Relaxed structures: HfTiCl8

In HfTiCl8, every Cl atom was replaced by F, Br or I. Each began in the structure of HfTiCl8, and the atoms and the lattice relaxed within its symmetry.

HfTiBr8 (P2), held on the lattice of HfTiCl8, relaxed in PBE+D3(BJ) (GPAW):
{"group": "P2", "cell": {"a": 6.053, "b": 7.292, "c": 6.205, "beta": 108.09}, "sites": [["Br", "2e", 0.2453, 0.3772, 0.7472], ["Br", "2e", 0.2491, 0.8831, 0.7695], ["Br", "2e", 0.255, 0.1281, 0.2484], ["Br", "2e", 0.2659, 0.6135, 0.2498], ["Hf", "1b", 0, 0.663, 0.5], ["Ti", "1d", 0.5, 0.3332, 0.5]]}
